Relaxed structures: Sr2MgAu

Films of Sr2MgAu with (110) faces were cut to different thicknesses. Each has the bulk's composition, and bare surfaces. Indices refer to the conventional cell of the ordered crystal (P4/mmm). The in-plane lattice was held at the bulk's, and all atoms relaxed.

Sr2MgAu (P4/mmm), relaxed in PBEsol:
{"group": "P4/mmm", "cell": {"a": 3.804, "c": 8.466}, "sites": [["Au", "1d", 0.5, 0.5, 0.5], ["Mg", "1c", 0.5, 0.5, 0], ["Sr", "2g", 0, 0, 0.2859]]}

The (110) surface of Sr2MgAu (P4/mmm), 8.1 Å film, relaxed in r2SCAN:
12
Lattice="8.6219 0 0 0 5.4438 0 0 0 18.3798" pbc="T T F"
Sr 2.407 2.722 6.434
Sr 6.214 2.722 6.434
Au 4.311 0 6.606
Mg 0 0 6.991
Sr 2.562 0 9.19
Sr 6.06 0 9.19
Mg 0 2.722 9.19
Au 4.311 2.722 9.19
Mg 0 0 11.388
Au 4.311 0 11.773
Sr 2.407 2.722 11.946
Sr 6.214 2.722 11.946

The (110) surface of Sr2MgAu (P4/mmm), 8.1 Å film, relaxed in PBEsol:
12
Lattice="8.4656 0 0 0 5.3798 0 0 0 18.3798" pbc="T T F"
Sr 2.373 2.69 6.45
Sr 6.092 2.69 6.45
Au 4.233 0 6.653
Mg 0 0 6.936
Sr 2.488 0 9.19
Sr 5.977 0 9.19
Mg 0 2.69 9.19
Au 4.233 2.69 9.19
Mg 0 0 11.443
Au 4.233 0 11.727
Sr 2.373 2.69 11.93
Sr 6.092 2.69 11.93

The (110) surface of Sr2MgAu (P4/mmm), 10.8 Å film, relaxed in r2SCAN:
16
Lattice="8.6219 0 0 0 5.4438 0 0 0 21.0697" pbc="T T F"
Sr 2.405 2.722 6.345
Sr 6.217 2.722 6.345
Au 4.311 0 6.711
Mg 0 0 6.886
Mg 0 2.722 9.007
Au 4.311 2.722 8.97
Sr 2.492 0 9.242
Sr 6.13 0 9.242
Sr 2.492 2.722 11.828
Sr 6.13 2.722 11.828
Mg 0 0 12.063
Au 4.311 0 12.1
Mg 0 2.722 14.184
Au 4.311 2.722 14.359
Sr 2.405 0 14.725
Sr 6.217 0 14.725

The (110) surface of Sr2MgAu (P4/mmm), 10.8 Å film, relaxed in PBEsol:
16
Lattice="8.4656 0 0 0 5.3798 0 0 0 21.0697" pbc="T T F"
Sr 2.364 2.69 6.376
Sr 6.101 2.69 6.376
Au 4.233 0 6.76
Mg 0 0 6.906
Mg 0 2.69 9.043
Au 4.233 2.69 8.965
Sr 2.444 0 9.26
Sr 6.022 0 9.26
Sr 2.444 2.69 11.81
Sr 6.022 2.69 11.81
Mg 0 0 12.027
Au 4.233 0 12.105
Mg 0 2.69 14.164
Au 4.233 2.69 14.31
Sr 2.364 0 14.693
Sr 6.101 0 14.693

The (110) surface of Sr2MgAu (P4/mmm), 13.4 Å film, relaxed in r2SCAN:
20
Lattice="8.6219 0 0 0 5.4438 0 0 0 23.7596" pbc="T T F"
Sr 2.416 2.722 6.344
Sr 6.206 2.722 6.344
Au 4.311 0 6.65
Mg 0 0 6.864
Mg 0 2.722 9.026
Au 4.311 2.722 9.018
Sr 2.498 0 9.193
Sr 6.124 0 9.193
Mg 0 0 11.88
Au 4.311 0 11.88
Sr 2.468 2.722 11.88
Sr 6.154 2.722 11.88
Sr 2.498 0 14.566
Sr 6.124 0 14.566
Mg 0 2.722 14.733
Au 4.311 2.722 14.742
Mg 0 0 16.895
Au 4.311 0 17.11
Sr 2.416 2.722 17.415
Sr 6.206 2.722 17.415

The (110) surface of Sr2MgAu (P4/mmm), 13.4 Å film, relaxed in PBEsol:
20
Lattice="8.4656 0 0 0 5.3798 0 0 0 23.7596" pbc="T T F"
Sr 2.377 2.69 6.39
Sr 6.089 2.69 6.39
Au 4.233 0 6.709
Mg 0 0 6.887
Au 4.233 2.69 9.031
Mg 0 2.69 9.072
Sr 2.446 0 9.22
Sr 6.02 0 9.22
Mg 0 0 11.88
Au 4.233 0 11.88
Sr 2.429 2.69 11.88
Sr 6.037 2.69 11.88
Sr 2.446 0 14.54
Sr 6.02 0 14.54
Mg 0 2.69 14.687
Au 4.233 2.69 14.729
Mg 0 0 16.872
Au 4.233 0 17.05
Sr 2.377 2.69 17.37
Sr 6.089 2.69 17.37

The (110) surface of Sr2MgAu (P4/mmm), 16.1 Å film, relaxed in r2SCAN:
24
Lattice="8.6219 0 0 0 5.4438 0 0 0 26.4495" pbc="T T F"
Sr 2.409 2.722 6.336
Sr 6.213 2.722 6.336
Au 4.311 0 6.655
Mg 0 0 6.869
Mg 0 2.722 9.003
Au 4.311 2.722 8.985
Sr 2.496 0 9.196
Sr 6.126 0 9.196
Sr 2.462 2.722 11.834
Sr 6.16 2.722 11.834
Mg 0 0 11.919
Au 4.311 0 11.935
Mg 0 2.722 14.531
Au 4.311 2.722 14.514
Sr 2.462 0 14.616
Sr 6.16 0 14.616
Sr 2.496 2.722 17.253
Sr 6.126 2.722 17.253
Mg 0 0 17.447
Au 4.311 0 17.464
Mg 0 2.722 19.581
Au 4.311 2.722 19.795
Sr 2.409 0 20.114
Sr 6.213 0 20.114

The (110) surface of Sr2MgAu (P4/mmm), 16.1 Å film, relaxed in PBEsol:
24
Lattice="8.4656 0 0 0 5.3798 0 0 0 26.4495" pbc="T T F"
Sr 2.371 2.69 6.399
Sr 6.095 2.69 6.399
Au 4.233 0 6.738
Mg 0 0 6.916
Au 4.233 2.69 9.011
Mg 0 2.69 9.056
Sr 2.445 0 9.243
Sr 6.021 0 9.243
Sr 2.42 2.69 11.841
Sr 6.045 2.69 11.841
Mg 0 0 11.942
Au 4.233 0 11.962
Mg 0 2.69 14.508
Au 4.233 2.69 14.487
Sr 2.42 0 14.608
Sr 6.045 0 14.608
Sr 2.445 2.69 17.206
Sr 6.021 2.69 17.206
Mg 0 0 17.393
Au 4.233 0 17.438
Mg 0 2.69 19.534
Au 4.233 2.69 19.712
Sr 2.371 0 20.051
Sr 6.095 0 20.051
